Relaxed structures: Ar

The crystal structure of Ar was changed from fcc to bcc, hcp or C2/m. The composition was held, and the atoms and the lattice relaxed within each structure's symmetry.

Ar (Fm-3m), relaxed in HSE06+D3 (VASP) (doubtful: two programs disagree under rVV10):
{"group": "Fm-3m", "cell": {"a": 5.576}, "sites": [["Ar", "4a", 0, 0, 0]]}

Ar (Fm-3m), relaxed in rev-vdW-DF2 (VASP):
{"group": "Fm-3m", "cell": {"a": 5.267}, "sites": [["Ar", "4a", 0, 0, 0]]}

Ar (Fm-3m), relaxed in r2SCAN+D3(BJ)-ATM (our DFT code):
{"group": "Fm-3m", "cell": {"a": 5.305}, "sites": [["Ar", "4a", 0, 0, 0]]}

Ar (Im-3m), unstable to distortion according to a learned potential, relaxed in r2SCAN+D3(BJ)-ATM (our DFT code):
{"group": "Im-3m", "cell": {"a": 4.246}, "sites": [["Ar", "2a", 0, 0, 0]]}

Ar (P63/mmc), relaxed in r2SCAN+D3(BJ)-ATM (our DFT code):
{"group": "P6_3/mmc", "cell": {"a": 3.752, "c": 6.126}, "sites": [["Ar", "2c", "1/3", "2/3", 0.25]]}

Ar (R-3m), relaxed in HSE06+D3 (VASP) (doubtful: two programs disagree under rVV10):
{"group": "R-3m", "cell": {"a": 3.914, "c": 28.717}, "sites": [["Ar", "3a", 0, 0, 0], ["Ar", "6c", 0, 0, 0.2223]]}

Ar (R-3m), relaxed in rVV10 (our DFT code) (doubtful: two programs disagree under rVV10):
{"group": "R-3m", "cell": {"a": 3.659, "c": 26.885}, "sites": [["Ar", "3a", 0, 0, 0], ["Ar", "6c", 0, 0, 0.2222]]}

Ar (R-3m), relaxed in r2SCAN+D3(BJ) (our DFT code) (doubtful: two programs disagree under rVV10):
{"group": "R-3m", "cell": {"a": 3.745, "c": 27.517}, "sites": [["Ar", "3a", 0, 0, 0], ["Ar", "6c", 0, 0, 0.2222]]}

Ar (R-3m), relaxed in rev-vdW-DF2 (VASP):
{"group": "R-3m", "cell": {"a": 3.727, "c": 27.361}, "sites": [["Ar", "3a", 0, 0, 0], ["Ar", "6c", 0, 0, 0.2222]]}

Ar (R-3m), relaxed in r2SCAN+D3(BJ)-ATM (our DFT code):
{"group": "R-3m", "cell": {"a": 3.752, "c": 27.569}, "sites": [["Ar", "3a", 0, 0, 0], ["Ar", "6c", 0, 0, 0.2222]]}
